Relaxed structures from a DFT study of interstitial F in InSb (F-43m)

They can include metastable forms and reference structures, such as a clean host or a free molecule. Learned potentials proposed many of the starting structures, and made any amorphous part.

A periodic cell (FIn27Sb27, charge -1), relaxed in r2SCAN+rVV10:
55
Lattice="9.7811 0 -9.7811 0 9.7811 -9.7811 9.7811 9.7811 0" pbc="T T T"
Sb 11.403 11.428 -17.919
Sb 14.687 14.657 -17.941
Sb 17.922 17.938 -17.916
In 9.783 6.539 -16.267
In 13.026 9.792 -16.271
In 13.221 16.142 -16.066
Sb 14.682 11.414 -14.682
Sb 17.945 14.66 -14.682
Sb 14.66 18.098 -14.658
Sb 11.386 8.184 -14.632
Sb 8.172 11.413 -14.632
Sb 11.282 14.696 -14.646
F 14.571 14.8 -14.56
In 13.177 13.241 -13.17
In 16.061 16.137 -13.215
In 9.783 3.292 -13.016
In 13.031 6.533 -13.025
In 16.273 9.795 -13.023
In 6.519 13.05 -13.029
In 9.759 9.775 -12.925
Sb 8.029 8.038 -11.524
Sb 11.491 11.485 -11.493
Sb 11.379 4.94 -11.376
Sb 14.634 8.187 -11.383
Sb 4.897 11.432 -11.37
Sb 17.923 11.426 -11.4
Sb 8.134 14.674 -11.367
Sb 11.403 17.947 -11.402
Sb 14.648 14.693 -11.271
In 9.772 0.009 -9.766
In 13.021 3.291 -9.779
In 16.271 6.542 -9.775
In 9.764 6.657 -9.765
In 6.565 9.736 -9.816
In 12.928 9.78 -9.758
In 9.81 12.987 -9.812
In 6.532 3.261 -9.733
In 3.222 6.559 -9.703
Sb 8.159 4.934 -8.156
Sb 8.166 11.382 -8.167
Sb 14.636 11.408 -8.169
Sb 4.892 8.187 -8.125
Sb 11.366 14.671 -8.136
Sb 11.52 8.043 -8.035
In 9.816 9.734 -6.563
In 6.541 0.072 -6.533
In 9.741 3.265 -6.525
In 6.505 6.517 -6.505
In 6.53 13.038 -6.522
In 13.029 13.046 -6.52
Sb 4.871 4.89 -4.876
Sb 8.123 8.187 -4.89
Sb 11.365 11.433 -4.899
In 3.224 0.087 -3.227
In 9.708 6.561 -3.219

A periodic cell (FIn27Sb27, charge +1), relaxed in r2SCAN+rVV10:
55
Lattice="9.7811 0 -9.7811 0 9.7811 -9.7811 9.7811 9.7811 0" pbc="T T T"
Sb 17.811 17.804 -17.885
Sb 14.653 14.653 -17.834
Sb 11.027 11.137 -17.572
In 19.529 16.265 -16.265
In 12.993 9.696 -16.123
Sb 8.317 11.346 -14.837
Sb 11.377 8.031 -14.564
Sb 14.65 11.396 -14.624
Sb 11.445 14.747 -14.564
Sb 17.881 14.661 -14.631
Sb 14.646 17.96 -14.62
In 6.695 13.011 -13.215
In 6.493 6.532 -13.006
In 16.265 9.735 -13.01
In 9.798 9.766 -13.004
In 13.045 13.028 -12.991
In 9.773 16.36 -12.954
Sb 5.049 11.401 -11.58
Sb 11.316 4.875 -11.406
Sb 14.639 8.107 -11.38
Sb 8.109 8.188 -11.397
Sb 11.41 11.403 -11.381
Sb 17.878 11.395 -11.397
Sb 8.145 14.64 -11.42
Sb 14.638 14.704 -11.374
Sb 11.391 17.991 -11.322
In 9.759 6.587 -9.77
In 13.033 9.762 -9.758
In 9.781 13.042 -9.77
In 16.258 13.027 -9.779
In 6.464 16.21 -9.784
In 3.225 6.529 -9.73
In 19.355 9.668 -9.744
In 6.502 9.823 -9.741
F 2.687 11.573 -9.236
Sb 8.045 4.988 -8.207
Sb 4.811 8.23 -8.14
Sb 11.392 8.167 -8.122
Sb 8.166 11.411 -8.13
Sb 14.652 11.404 -8.139
Sb 11.387 14.666 -8.12
In 3.257 3.261 -6.511
In 9.761 3.566 -6.521
In 6.443 6.594 -6.52
In 13.018 6.568 -6.48
In 9.751 9.762 -6.48
In 16.261 9.76 -6.515
In 6.527 12.984 -6.485
Sb 4.914 4.866 -4.893
Sb 8.126 8.134 -4.86
Sb 11.393 11.416 -4.897
In 9.736 12.993 -3.272
In 3.206 0.029 -3.231
In 3.27 6.43 -3.213
In 3.632 3.554 -0.373

A periodic cell (FIn27Sb27, charge +1), relaxed in r2SCAN+rVV10:
55
Lattice="9.7811 0 -9.7811 0 9.7811 -9.7811 9.7811 9.7811 0" pbc="T T T"
Sb 11.431 11.43 -17.907
Sb 14.663 14.716 -17.943
Sb 17.859 18.012 -17.949
In 9.737 6.62 -16.329
In 16.278 13.062 -16.325
In 9.807 13.028 -16.239
Sb 11.4 8.177 -14.669
Sb 14.686 11.423 -14.682
Sb 11.45 14.677 -14.657
Sb 17.836 14.785 -14.729
Sb 14.626 17.988 -14.656
Sb 8.146 11.444 -14.618
In 9.74 3.53 -13.056
In 6.501 6.624 -13.021
In 13.069 6.593 -13.039
In 9.797 9.812 -13.025
In 13.05 13.02 -13.018
In 9.788 16.284 -13.046
Sb 18.207 11.145 -11.772
Sb 11.451 4.974 -11.379
Sb 8.15 8.207 -11.391
Sb 14.713 8.219 -11.425
Sb 4.877 11.437 -11.393
Sb 11.392 11.45 -11.385
Sb 8.143 14.695 -11.407
Sb 14.603 14.762 -11.444
Sb 11.389 17.929 -11.412
F 16.537 11.701 -10.69
In 13.039 3.284 -9.766
In 3.204 6.557 -9.754
In 9.792 6.594 -9.779
In 16.294 6.55 -9.8
In 6.501 9.81 -9.762
In 13.062 9.838 -9.805
In 9.757 13.079 -9.758
In 0.049 9.775 -9.725
In 6.088 3.594 -9.403
Sb 8.226 4.851 -8.171
Sb 4.889 8.144 -8.153
Sb 11.446 8.192 -8.157
Sb 8.137 11.432 -8.145
Sb 11.359 14.707 -8.118
Sb 14.497 11.424 -7.968
In 6.495 6.435 -6.587
In 9.767 9.782 -6.551
In 6.509 0.062 -6.461
In 13.044 6.548 -6.515
In 3.272 9.777 -6.513
In 12.859 13.072 -6.375
Sb 8.181 8.015 -5.023
Sb 4.851 4.895 -4.883
Sb 11.252 11.406 -4.767
In 6.535 9.641 -3.47
In 3.232 0.039 -3.218
In 6.494 3.299 -3.237

A periodic cell (FIn27Sb27, charge +1), relaxed in r2SCAN+rVV10:
55
Lattice="9.7811 0 -9.7811 0 9.7811 -9.7811 9.7811 9.7811 0" pbc="T T T"
Sb 17.899 17.979 -17.997
Sb 11.411 11.36 -17.928
Sb 14.646 14.667 -17.944
In 9.829 13.042 -16.303
In 16.237 13.008 -16.311
Sb 11.739 7.768 -15.054
Sb 14.619 11.363 -14.682
Sb 8.046 11.524 -14.729
Sb 17.882 14.639 -14.693
Sb 11.407 14.687 -14.669
Sb 14.655 17.95 -14.704
F 10.834 9.356 -14.136
In 13.024 13.042 -13.067
In 16.277 16.317 -13.096
In 9.44 10.236 -12.703
Sb 8.181 8.101 -11.453
Sb 14.681 14.663 -11.461
Sb 11.408 4.855 -11.401
Sb 14.685 8.198 -11.416
Sb 4.899 11.428 -11.437
Sb 17.938 11.432 -11.449
Sb 8.145 14.705 -11.42
Sb 11.422 17.946 -11.45
Sb 11.451 11.518 -11.297
In 6.6 9.817 -9.868
In 13.064 16.316 -9.851
In 6.543 3.289 -9.814
In 9.829 6.529 -9.772
In 16.269 6.515 -9.792
In 13.044 9.779 -9.752
In 3.257 13.001 -9.769
In 9.774 13.142 -9.726
Sb 5.03 8.115 -8.3
Sb 8.201 4.871 -8.173
Sb 8.145 11.446 -8.166
Sb 14.69 11.446 -8.182
Sb 11.453 14.732 -8.151
Sb 11.414 8.167 -8.135
In 3.42 9.728 -6.701
In 6.585 6.519 -6.56
In 9.627 16.247 -6.625
In 13.034 6.517 -6.526
In 9.772 9.816 -6.542
In 16.28 9.789 -6.54
In 13.047 13.04 -6.544
Sb 4.878 4.941 -4.949
Sb 8.161 8.168 -4.918
Sb 11.42 11.423 -4.919
In 3.271 0.023 -3.282
In 6.461 3.354 -3.271
In 9.772 6.545 -3.274
In 6.539 9.796 -3.293
In 9.792 13.054 -3.303
In 3.321 6.471 -3.162
In 9.793 9.797 -0.057

A periodic cell (FIn27Sb27, charge -1), relaxed in r2SCAN+rVV10:
55
Lattice="9.7811 0 -9.7811 0 9.7811 -9.7811 9.7811 9.7811 0" pbc="T T T"
Sb 11.403 11.419 -17.923
Sb 14.673 14.697 -17.925
Sb 17.886 17.951 -17.942
In 9.742 6.618 -16.257
In 6.529 9.804 -16.273
In 13.037 9.802 -16.276
In 16.277 13.075 -16.262
Sb 11.394 14.702 -14.666
Sb 14.661 17.958 -14.651
Sb 11.422 8.175 -14.623
Sb 14.685 11.413 -14.636
Sb 8.116 11.465 -14.641
Sb 17.928 14.704 -14.641
In 13.035 13.063 -13.057
In 9.769 3.288 -12.989
In 6.508 6.548 -13.007
In 3.276 9.817 -12.995
In 9.75 9.806 -13.047
In 9.73 16.262 -12.982
Sb 11.419 11.412 -11.465
Sb 11.418 4.929 -11.394
Sb 14.649 8.145 -11.384
Sb 8.14 8.184 -11.379
Sb 17.902 11.422 -11.409
Sb 4.915 11.467 -11.409
Sb 14.647 14.692 -11.391
Sb 11.388 17.956 -11.424
Sb 8.256 14.553 -11.287
In 9.763 0.015 -9.774
In 6.544 3.306 -9.768
In 13.039 3.273 -9.768
In 3.279 6.616 -9.779
In 9.794 6.554 -9.754
In 6.504 9.824 -9.753
In 13.017 9.855 -9.752
In 6.55 16.263 -9.83
In 9.988 12.888 -9.555
Sb 14.73 11.421 -8.161
Sb 8.15 4.936 -8.122
Sb 4.916 8.177 -8.107
Sb 11.427 8.176 -8.14
Sb 8.099 11.42 -8.087
F 11.38 11.614 -8.144
Sb 11.394 14.86 -8.134
In 12.786 12.858 -6.746
In 9.77 3.266 -6.511
In 13.038 6.538 -6.514
In 9.807 9.808 -6.522
In 6.463 6.476 -6.437
Sb 4.739 4.76 -5.012
Sb 8.161 8.122 -4.889
Sb 11.37 11.404 -4.803
In 6.502 3.41 -3.258
In 3.318 6.486 -3.288
In 6.525 9.727 -3.248

A periodic cell (FIn27Sb27, charge -1), relaxed in r2SCAN+rVV10:
55
Lattice="9.7811 0 -9.7811 0 9.7811 -9.7811 9.7811 9.7811 0" pbc="T T T"
Sb 11.389 11.36 -17.941
Sb 14.677 14.623 -17.916
Sb 17.933 17.93 -17.935
In 6.525 9.749 -16.275
In 13.035 9.81 -16.259
In 13.057 16.256 -16.282
In 19.543 16.298 -16.29
In 9.834 12.982 -16.247
Sb 11.438 8.108 -14.653
Sb 17.958 14.637 -14.651
Sb 8.172 11.363 -14.634
Sb 14.706 11.375 -14.62
Sb 11.403 14.671 -14.629
Sb 14.655 17.923 -14.646
In 16.321 16.288 -13.061
In 9.801 9.716 -13.005
In 6.553 12.998 -12.989
In 13.035 13.004 -13.041
Sb 14.666 14.666 -11.473
Sb 11.412 4.845 -11.418
Sb 8.157 8.105 -11.373
Sb 14.711 8.148 -11.401
Sb 4.869 11.371 -11.422
Sb 11.416 11.38 -11.386
Sb 8.175 14.672 -11.405
Sb 17.837 11.468 -11.32
Sb 11.462 17.84 -11.334
In 9.849 6.499 -9.761
In 13.058 9.741 -9.761
In 6.554 9.819 -9.782
In 3.254 13.002 -9.765
In 9.782 13.026 -9.764
In 6.521 16.264 -9.758
In 6.37 3.416 -9.604
In 3.407 6.422 -9.643
Sb 8.275 4.846 -8.126
F 4.941 4.949 -8.139
Sb 11.426 8.142 -8.106
Sb 4.904 8.259 -8.133
Sb 8.195 11.384 -8.112
Sb 14.659 11.357 -8.11
Sb 11.376 14.672 -8.133
In 6.297 6.266 -6.74
In 3.31 3.313 -6.566
In 6.534 13.003 -6.495
In 9.743 9.697 -6.424
Sb 8.003 7.991 -5.007
Sb 11.411 11.41 -4.92
Sb 4.885 4.817 -4.803
In 9.753 6.6 -3.271
In 6.637 9.735 -3.256
In 3.291 6.494 -3.208
In 12.961 9.746 -3.244
In 9.761 12.947 -3.224
In 9.761 9.758 -0.075

A periodic cell (FIn64Sb64, charge -1), relaxed in r2SCAN+rVV10:
129
Lattice="-13.0415 0 13.0415 0 13.0415 13.0415 -13.0415 13.0415 0" pbc="T T T"
In -6.502 6.508 0.043
In -9.806 9.808 0.057
In -3.266 0.001 3.265
In -9.782 6.526 3.26
In -6.525 9.786 3.26
Sb -4.889 4.894 4.888
Sb -8.152 8.154 4.893
Sb -11.414 11.415 4.891
Sb -14.672 14.676 4.89
In -6.497 0.058 6.498
In -9.783 3.265 6.522
In -3.257 3.267 6.526
In -13.043 6.523 6.519
In -6.52 6.524 6.52
In -0.041 6.51 6.501
In -16.288 9.792 6.529
In -9.783 9.785 6.521
In -3.261 9.786 6.524
In -13.043 13.048 6.526
In -9.785 16.299 6.53
Sb -8.152 4.896 8.151
Sb -11.412 8.154 8.151
Sb -4.893 8.154 8.151
Sb -14.672 11.427 8.161
Sb -8.151 11.414 8.15
Sb -17.913 14.683 8.165
Sb -11.42 14.677 8.158
Sb -14.673 17.924 8.162
In -9.806 0.064 9.803
In -13.052 3.272 9.778
In -6.523 3.264 9.783
In -16.289 6.532 9.789
In -9.782 6.526 9.782
In -3.26 6.525 9.781
In -13.045 9.785 9.781
In -6.522 9.785 9.782
In -0.057 9.809 9.805
In -16.339 13.006 9.821
In -9.782 13.048 9.781
In -13.019 16.325 9.816
In -6.532 16.3 9.785
Sb -18.024 11.298 11.299
Sb -11.322 17.998 11.32
Sb -11.413 4.896 11.413
Sb -14.673 8.166 11.423
Sb -8.151 8.154 11.412
Sb -11.411 11.414 11.411
Sb -4.892 11.416 11.412
Sb -21.181 14.684 11.436
Sb -14.675 14.666 11.4
Sb -8.16 14.677 11.419
Sb -17.93 17.933 11.413
Sb -14.682 21.184 11.435
In -13.039 0.001 13.038
In -16.306 3.268 13.04
In -13.043 6.532 13.043
In -6.519 6.524 13.043
In -16.335 9.827 13.008
In -9.781 9.785 13.044
In -19.519 12.99 12.988
In -13.047 13.048 13.045
In -6.527 13.049 13.042
In -16.296 16.294 13.04
In -9.818 16.325 13.017
In -12.998 19.522 12.997
In -9.779 3.272 13.05
In -3.268 9.781 13.051
Sb -17.935 14.649 14.647
Sb -14.672 4.895 14.671
Sb -17.918 8.169 14.675
Sb -11.423 8.165 14.673
Sb -21.182 11.439 14.681
Sb -14.669 11.405 14.669
Sb -8.16 11.427 14.672
Sb -24.455 14.677 14.673
Sb -11.402 14.665 14.674
Sb -4.89 14.675 14.672
Sb -21.19 17.936 14.676
Sb -14.652 17.931 14.651
Sb -8.165 17.921 14.673
Sb -17.932 21.192 14.677
Sb -11.437 21.183 14.681
Sb -14.674 24.459 14.673
In -13.041 3.269 16.306
In -16.301 6.533 16.3
In -9.788 6.532 16.289
In -13.01 9.825 16.333
In -6.529 9.792 16.289
In -16.297 13.042 16.293
In -9.82 13.007 16.338
In -22.821 13.055 16.31
In -19.547 16.289 16.285
In -13.041 16.294 16.296
In -6.527 16.308 16.298
In -16.29 19.547 16.289
In -13.052 22.822 16.309
Sb -14.676 8.168 17.918
Sb -17.933 11.416 17.932
Sb -14.65 14.648 17.932
Sb -21.19 14.681 17.933
Sb -8.164 14.683 17.914
Sb -24.448 17.938 17.934
Sb -17.916 17.914 17.916
Sb -11.414 17.934 17.929
Sb -21.166 21.17 17.895
Sb -14.678 21.192 17.932
Sb -17.935 24.451 17.935
Sb -11.302 11.3 18.02
In -12.99 12.991 19.517
In -16.286 16.289 19.546
In -19.562 13.047 19.562
In -19.555 19.563 19.557
In -22.642 22.651 19.778
Sb -14.682 11.44 21.182
Sb -17.935 14.683 21.19
Sb -11.438 14.686 21.179
Sb -21.172 17.912 21.171
Sb -14.677 17.936 21.189
Sb -24.575 21.198 21.203
Sb -17.894 21.171 21.168
Sb -21.194 24.595 21.194
F -21.291 21.318 21.296
In -19.783 22.648 22.64
In -22.682 19.746 22.682
In -16.311 13.056 22.82
Sb -17.935 17.938 24.449
Sb -24.45 24.455 24.45
Sb -14.674 14.677 24.455
Sb -21.204 21.197 24.577

A periodic cell (FIn64Sb64, charge +1), relaxed in r2SCAN+rVV10:
129
Lattice="-13.0415 0 13.0415 0 13.0415 13.0415 -13.0415 13.0415 0" pbc="T T T"
In -9.795 9.791 0.006
In -9.773 12.921 3.422
Sb -14.579 14.634 4.787
Sb -4.864 4.879 4.853
Sb -8.124 8.141 4.853
Sb -11.434 11.293 4.973
In -3.168 3.252 6.416
In -6.492 6.514 6.483
In -13.025 13.028 6.527
In -6.518 13.028 6.529
In -9.77 16.304 6.542
In -9.739 9.698 6.553
Sb -17.828 14.653 8.035
Sb -8.13 4.894 8.111
Sb -11.42 8.113 8.145
Sb -4.874 8.139 8.124
Sb -14.676 11.405 8.134
Sb -8.145 11.386 8.147
Sb -11.398 14.661 8.147
Sb -14.646 17.918 8.114
In -6.374 3.289 9.623
In -3.233 6.513 9.742
In -9.791 0.038 9.762
In -9.773 6.508 9.751
In -19.569 9.8 9.774
In -13.024 9.787 9.752
In -6.51 9.752 9.761
In -16.292 13.042 9.769
In -9.766 13.028 9.772
In -3.279 13.03 9.766
In -13.024 16.304 9.765
Sb -21.025 14.678 11.233
Sb -11.465 4.917 11.371
Sb -8.143 8.123 11.393
Sb -14.674 8.174 11.377
Sb -17.939 11.431 11.401
Sb -11.402 11.406 11.394
Sb -4.899 11.39 11.394
Sb -14.653 14.668 11.388
Sb -8.148 14.669 11.398
Sb -17.901 17.933 11.38
Sb -11.408 17.933 11.404
Sb -14.646 21.182 11.375
In -9.406 3.557 12.653
In -19.576 6.543 13.037
In -13.046 6.579 13.034
In -3.306 9.7 12.987
In -16.299 9.801 13.017
In -9.759 9.778 13.008
In -0.172 12.918 13.025
In -13.028 13.042 13.024
In -6.524 13.028 13.018
In -19.552 13.078 13.039
In -16.276 16.304 13.012
In -9.775 16.3 13.027
In -3.288 16.303 13.019
In -19.546 19.543 13.021
In -13.041 19.558 13.032
F -23.407 14.873 13.606
Sb -14.721 4.955 14.617
Sb -17.95 8.194 14.647
Sb -4.897 14.663 14.648
Sb -11.406 8.184 14.655
Sb -14.669 11.423 14.651
Sb -8.146 11.404 14.653
Sb -21.221 11.46 14.652
Sb -17.901 14.679 14.655
Sb -11.401 14.669 14.654
Sb -14.665 17.925 14.661
Sb -8.15 17.934 14.656
Sb -21.165 17.954 14.716
Sb -17.939 21.154 14.665
Sb -11.412 21.186 14.665
Sb -14.767 24.333 14.686
Sb -24.813 14.339 15.021
In -13.061 3.476 16.313
In -16.33 6.573 16.287
In -9.784 6.577 16.296
In -19.578 9.825 16.277
In -13.042 9.806 16.29
In -6.502 9.785 16.273
In -16.293 13.04 16.299
In -9.774 13.039 16.281
In -3.279 13.029 16.274
In -19.54 16.264 16.298
In -13.035 16.29 16.285
In -6.515 16.305 16.275
In -16.311 19.527 16.297
In -9.78 19.556 16.291
In -13.057 22.774 16.308
Sb -14.664 8.166 17.913
Sb -17.931 11.418 17.924
Sb -11.404 11.421 17.919
Sb -21.192 14.674 17.948
Sb -14.671 14.676 17.924
Sb -8.137 14.668 17.902
Sb -17.949 17.919 17.938
Sb -11.409 17.923 17.913
Sb -21.169 21.214 17.922
Sb -14.687 21.151 17.936
Sb -17.928 24.448 17.924
Sb -24.408 17.997 17.973
In -16.297 9.786 19.548
In -9.769 9.798 19.549
In -13.048 13.037 19.546
In -6.521 13.04 19.542
In -9.76 16.303 19.527
In -16.301 22.811 19.548
In -13.04 6.574 19.581
In -16.312 16.288 19.559
In -13.049 19.524 19.557
In -19.566 19.568 19.561
Sb -14.673 11.416 21.185
Sb -17.946 14.674 21.194
Sb -11.406 14.681 21.152
Sb -14.691 17.919 21.196
Sb -21.198 17.953 21.202
Sb -24.439 21.233 21.202
Sb -17.941 21.205 21.188
Sb -21.197 24.473 21.189
In -13.024 9.825 22.831
In -19.569 16.313 22.821
In -13.05 16.267 22.79
In -22.832 19.582 22.83
In -16.312 19.571 22.812
Sb -14.695 14.672 24.441
Sb -17.948 17.953 24.446
Sb -21.2 21.219 24.449
Sb -24.442 24.501 24.474

A periodic cell (FIn64Sb64, charge -1), relaxed in r2SCAN+rVV10:
129
Lattice="-13.0415 0 13.0415 0 13.0415 13.0415 -13.0415 13.0415 0" pbc="T T T"
In -6.516 6.531 0.013
In -3.261 0.005 3.262
In -6.517 3.272 3.268
In -9.772 6.531 3.27
In -13.039 9.783 3.264
In -6.54 9.797 3.269
Sb -4.89 4.906 4.893
Sb -8.145 8.149 4.902
Sb -11.405 11.414 4.896
Sb -14.671 14.68 4.893
In -6.53 0.005 6.522
In -3.262 3.272 6.525
In -13.039 6.518 6.527
In -6.532 6.508 6.547
In -16.304 9.781 6.522
In -9.774 9.782 6.532
In -13.04 13.046 6.525
In -6.54 13.05 6.538
Sb -8.174 4.859 8.149
Sb -4.877 8.139 8.14
Sb -11.407 8.148 8.159
Sb -14.672 11.413 8.157
Sb -8.148 11.409 8.174
Sb -17.934 14.676 8.152
Sb -11.408 14.679 8.155
Sb -14.67 17.943 8.156
In -16.299 6.528 9.789
In -9.781 6.499 9.786
In -13.04 9.779 9.789
In -6.51 9.753 9.778
In -16.305 13.047 9.788
In -9.779 13.044 9.786
In -3.264 13.048 9.812
In -19.573 16.299 9.794
In -13.045 16.309 9.783
In -6.516 16.302 9.783
In -16.32 19.553 9.794
In -13.028 22.833 9.81
Sb -11.42 4.86 11.392
Sb -14.671 8.148 11.418
Sb -8.149 8.136 11.414
Sb -17.957 11.427 11.41
Sb -11.397 11.409 11.412
Sb -4.904 11.409 11.416
Sb -21.196 14.655 11.407
Sb -14.679 14.692 11.413
Sb -8.152 14.678 11.417
Sb -17.924 17.904 11.433
Sb -11.409 17.936 11.416
Sb -14.673 21.19 11.411
In -13.039 0.007 13.04
In -16.297 3.268 13.044
In -9.772 3.257 13.03
In -13.021 6.512 13.032
In -22.82 9.79 13.048
In -16.319 9.786 13.017
In -9.786 9.758 13.049
In -3.262 9.779 13.04
In -13.039 13.048 13.013
In -6.522 13.042 13.045
In -19.562 19.541 13.042
In -13.047 19.569 13.039
In -19.53 13.093 13.078
In -16.347 16.244 13.096
In -9.79 16.297 13.053
Sb -14.65 11.392 14.604
Sb -14.688 17.94 14.644
Sb -14.671 4.901 14.669
Sb -11.423 8.145 14.682
Sb -17.931 8.169 14.685
Sb -21.188 11.426 14.661
Sb -8.155 11.414 14.663
Sb -24.45 14.678 14.676
Sb -11.425 14.671 14.68
Sb -4.893 14.679 14.672
Sb -21.174 17.902 14.678
Sb -8.154 17.935 14.674
Sb -17.936 21.19 14.67
Sb -11.409 21.191 14.674
Sb -14.671 24.456 14.671
Sb -17.821 14.544 14.785
In -13.039 3.273 16.303
In -16.291 6.532 16.311
In -9.773 6.512 16.28
In -13.062 9.826 16.318
In -6.528 9.782 16.299
In -22.813 13.048 16.306
In -9.754 13.063 16.3
In -19.511 16.243 16.257
In -13.018 16.373 16.283
In -16.305 19.558 16.3
In -16.087 12.868 16.515
Sb -14.661 8.152 17.933
Sb -11.346 11.395 17.901
F -14.687 11.597 17.924
Sb -21.184 14.687 17.933
Sb -8.152 14.7 17.944
Sb -14.677 14.839 17.931
Sb -24.445 17.941 17.936
Sb -17.964 17.94 17.917
Sb -11.38 17.943 17.949
Sb -21.199 21.19 17.928
Sb -14.672 21.189 17.934
Sb -17.937 24.455 17.933
Sb -17.985 11.396 17.971
In -13.283 12.846 19.327
In -16.274 9.806 19.542
In -13.042 6.526 19.56
In -9.841 16.243 19.614
In -22.818 16.307 19.56
In -16.33 16.372 19.589
In -19.571 19.569 19.556
In -22.805 22.827 19.569
Sb -11.54 14.539 21.068
Sb -17.924 14.676 21.196
Sb -21.19 17.937 21.198
Sb -14.659 17.941 21.225
Sb -24.454 21.205 21.195
Sb -17.936 21.19 21.194
Sb -21.201 24.469 21.209
Sb -14.7 11.387 21.26
In -9.827 13.1 22.778
In -12.997 16.241 22.767
In -22.825 19.57 22.824
In -19.568 22.83 22.819
Sb -14.664 14.691 24.454
Sb -17.934 17.94 24.458
Sb -21.191 21.196 24.457
Sb -24.43 24.471 24.456

A periodic cell (FIn27Sb27, charge -1), relaxed in r2SCAN+rVV10:
55
Lattice="9.7811 0 -9.7811 0 9.7811 -9.7811 9.7811 9.7811 0" pbc="T T T"
Sb 14.673 14.667 -18.012
Sb 11.409 11.41 -17.934
Sb 17.927 17.927 -17.928
In 16.182 13.169 -16.181
In 13.213 16.142 -16.128
Sb 14.675 11.356 -14.673
Sb 11.325 14.67 -14.671
F 14.668 14.709 -14.664
Sb 18.013 14.666 -14.674
Sb 14.67 18.046 -14.673
Sb 11.403 8.169 -14.65
Sb 8.177 11.397 -14.643
In 13.177 13.189 -13.172
In 16.127 16.141 -13.216
In 6.526 13.037 -13.037
In 9.777 9.764 -12.944
Sb 8.053 8.05 -11.513
Sb 11.481 11.471 -11.48
Sb 11.396 4.919 -11.398
Sb 14.649 8.167 -11.402
Sb 4.918 11.397 -11.386
Sb 17.933 11.411 -11.411
Sb 8.168 14.65 -11.391
Sb 11.416 17.929 -11.416
Sb 14.673 14.672 -11.323
In 9.782 6.628 -9.784
In 6.615 9.76 -9.79
In 12.946 9.763 -9.776
In 9.785 12.947 -9.786
In 9.781 19.551 -9.781
In 6.537 3.247 -9.745
In 3.251 6.534 -9.742
Sb 8.168 4.92 -8.169
Sb 4.912 8.169 -8.158
Sb 14.643 11.393 -8.178
Sb 11.389 14.65 -8.172
Sb 11.505 8.054 -8.058
Sb 8.091 11.464 -8.092
In 9.788 9.761 -6.613
In 6.54 0.053 -6.537
In 9.748 3.248 -6.536
In 0.037 6.532 -6.528
In 6.519 6.514 -6.518
In 3.255 9.762 -6.526
In 13.037 13.036 -6.528
Sb 4.89 4.876 -4.893
Sb 8.158 8.167 -4.911
Sb 11.385 11.396 -4.921
In 3.266 6.514 -3.264
In 6.527 9.76 -3.252
In 3.244 0.053 -3.243
In 0.035 3.248 -3.248
In 9.744 6.532 -3.248
In 3.246 3.25 -0.032
In 6.529 6.53 -0.034
